Ni2BiPO6 (Cmcm)

The starting structure is that of Mg2BiPO6 (Cmcm), with Mg replaced by Ni.

Method
VASP relaxed the atoms and the lattice in PBE+U, with PBE PAW potentials (O, P, Ni_pv, Bi), a 520 eV cutoff, Gaussian smearing of 0.05 eV, U = 6.2 eV on Ni d and 4×4×4 k-points along the computed cell's own vectors. r2SCAN was run once at that geometry, with no U, from the same starting spins. The spins are collinear and spin–orbit coupling is left out, so no moment has an orbital part. An atom's moment is the part within a sphere round it, so the atoms' moments needn't add up to the cell's. In a test, such moments on V to Ni lay typically 0.2 to 0.4 μB from measured ordered moments. In a test, a search of spin orders like the one below ended with antiparallel spins for three in four known antiferromagnets, and with parallel ones for seven in eight ferromagnets.

Computing times, on virtual CPUs of a shared server
Method | k-points | Work | Runs | Total CPU time
PBE+U (VASP) | 4×4×4 | 1 cell of 20 atoms, relaxed | 6 | 2.4 h
r2SCAN (VASP) | 4×4×4 | 1 cell of 20 atoms, fixed geometry | 1 | 58 min
A total includes any relaxation, mostly from another method's geometry, and further runs for band edges, spin states, other properties or references, whose cells and meshes can differ.

The PBE+U formation energy is against the pure elements, each relaxed by the same method but with no U on Ni. It includes the fitted corrections of Wang et al. (2021) that the Materials Project uses: −0.687 eV for each O and −2.541 eV for each Ni. In a test on known compounds, such values lay typically 0.05 eV per atom from measured enthalpies, and over 0.18 in one case of ten. It doesn't show whether the crystal is stable against other compounds.

Structure
The crystal is orthorhombic (Cmcm). Its 20-atom cell in extended XYZ format, in Å:
20
Lattice="3.9112 -5.9833 0 3.9112 5.9833 0 0 0 5.3111" pbc="T T T"
O 5.253 0 0
O 3.911 -4.474 2.695
O 2.623 2.737 1.328
O 5.2 -2.737 3.983
O 5.253 0 2.656
O 5.2 2.737 1.328
O 2.569 0 0
O 2.569 0 2.656
O 3.911 4.474 0.039
O 2.623 -2.737 3.983
O 3.911 -4.474 5.272
O 3.911 4.474 2.616
P 3.911 3.566 1.328
P 3.911 -3.566 3.983
Ni 1.5 1.08 1.328
Ni 6.322 1.08 1.328
Ni 6.322 -1.08 3.983
Ni 1.5 -1.08 3.983
Bi 3.911 1.217 3.983
Bi 3.911 -1.217 1.328

Spin moments in μB, in the same order of atoms:
PBE+U: 0.00 0.00 0.02 0.02 0.00 −0.02 0.00 0.00 0.00 −0.02 0.00 0.00 0.00 0.00 1.80 −1.80 1.80 −1.80 0.00 0.00
r2SCAN: 0.00 0.00 0.03 0.03 0.00 −0.03 0.00 0.00 0.00 −0.03 0.00 0.00 0.00 0.00 1.68 −1.68 1.68 −1.68 0.00 0.00

Results
Net spin moment of the 20-atom cell: PBE+U gives 0.00 μB, r2SCAN gives 0.00 μB
Formation energy: PBE+U gives −1.926 eV/atom
Volume: PBE+U gives 12.43 Å³ per atom

In PBE+U the state given has antiparallel spins that cancel, and a gap at the computed k-points. Its spins started with sizes of 3 μB on Ni. The crystal was first relaxed from a start with parallel spins, and two other patterns of signs were then tried at that geometry. The lower lay 10 meV per atom of Ni below the first state, so it was relaxed in its turn and is the one given. The first had parallel spins, with a net moment of 8.00 μB for this cell. An order that wasn't tried may lie lower. The relaxation kept the symmetry of the atoms and their starting spins. Any distortions of under 0.02 Å were then averaged out.